Relaxed structures: Na4IrO4

Films of Na4IrO4 with (001) faces were cut to different thicknesses. Each has the bulk's composition, and bare surfaces. Indices refer to the conventional cell of the ordered crystal (I4/m). The in-plane lattice was held at the bulk's, and all atoms relaxed.

Na4IrO4 (I4/m), relaxed in PBEsol (Quantum ESPRESSO):
{"group": "I4/m", "cell": {"a": 7.095, "c": 4.705}, "sites": [["Ir", "2a", 0, 0, 0], ["Na", "8h", 0.0888, 0.3002, 0.5], ["O", "8h", 0.0844, 0.2557, 0]]}

The (001) surface of Na4IrO4 (I4/m), 4.7 Å film, relaxed in PBEsol (Quantum ESPRESSO):
18
Lattice="7.0945 0 0 0 7.0945 0 0 0 15.3484" pbc="T T F"
Na 4.869 0.653 6.522
O 2.886 1.745 6.528
Na 0.653 2.226 6.522
O 5.35 2.886 6.528
Ir 3.547 3.547 6.549
O 1.745 4.208 6.528
Na 6.442 4.869 6.522
O 4.208 5.35 6.528
Na 2.226 6.442 6.522
Ir 0 0 8.8
O 5.292 0.661 8.82
Na 2.894 1.321 8.827
O 0.661 1.802 8.82
Na 5.773 2.894 8.827
Na 1.321 4.2 8.827
O 6.433 5.292 8.82
Na 4.2 5.773 8.827
O 1.802 6.433 8.82

The (001) surface of Na4IrO4 (I4/m), 7.0 Å film, relaxed in PBEsol (Quantum ESPRESSO):
27
Lattice="7.0945 0 0 0 7.0945 0 0 0 17.6967" pbc="T T F"
O 2.873 1.757 6.483
O 5.338 2.873 6.483
Ir 3.547 3.547 6.478
O 1.757 4.222 6.483
O 4.222 5.338 6.483
Na 4.844 0.635 6.554
Na 0.635 2.251 6.554
Na 6.46 4.844 6.554
Na 2.251 6.46 6.554
Ir 0 0 8.848
O 5.255 0.571 8.848
Na 2.878 1.471 8.848
O 0.571 1.84 8.848
Na 5.624 2.878 8.848
Na 1.471 4.217 8.848
O 6.524 5.255 8.848
Na 4.217 5.624 8.848
O 1.84 6.524 8.848
Na 4.844 0.635 11.142
Na 0.635 2.251 11.142
Na 6.46 4.844 11.142
Na 2.251 6.46 11.142
O 2.873 1.757 11.214
O 5.338 2.873 11.214
Ir 3.547 3.547 11.219
O 1.757 4.222 11.214
O 4.222 5.338 11.214

The (001) surface of Na4IrO4 (I4/m), 9.4 Å film, relaxed in PBEsol (Quantum ESPRESSO):
36
Lattice="7.0945 0 0 0 7.0945 0 0 0 20.0451" pbc="T T F"
Na 4.847 0.638 6.54
O 2.877 1.758 6.492
Na 0.638 2.247 6.54
O 5.337 2.877 6.492
Ir 3.547 3.547 6.49
O 1.758 4.217 6.492
Na 6.457 4.847 6.54
O 4.217 5.337 6.492
Na 2.247 6.457 6.54
Ir 0 0 8.791
O 5.268 0.589 8.819
O 0.589 1.827 8.819
O 6.506 5.268 8.819
O 1.827 6.506 8.819
Na 2.902 1.439 8.872
Na 5.655 2.902 8.872
Na 1.439 4.193 8.872
Na 4.193 5.655 8.872
Na 4.986 0.646 11.173
O 2.958 1.72 11.226
Na 0.646 2.108 11.173
O 5.374 2.958 11.226
O 1.72 4.136 11.226
Na 6.449 4.986 11.173
O 4.136 5.374 11.226
Na 2.108 6.449 11.173
Ir 3.547 3.547 11.254
Na 2.91 1.3 13.505
Na 5.795 2.91 13.505
Na 1.3 4.185 13.505
Na 4.185 5.795 13.505
Ir 0 0 13.555
O 5.305 0.67 13.553
O 0.67 1.79 13.553
O 6.424 5.305 13.553
O 1.79 6.424 13.553
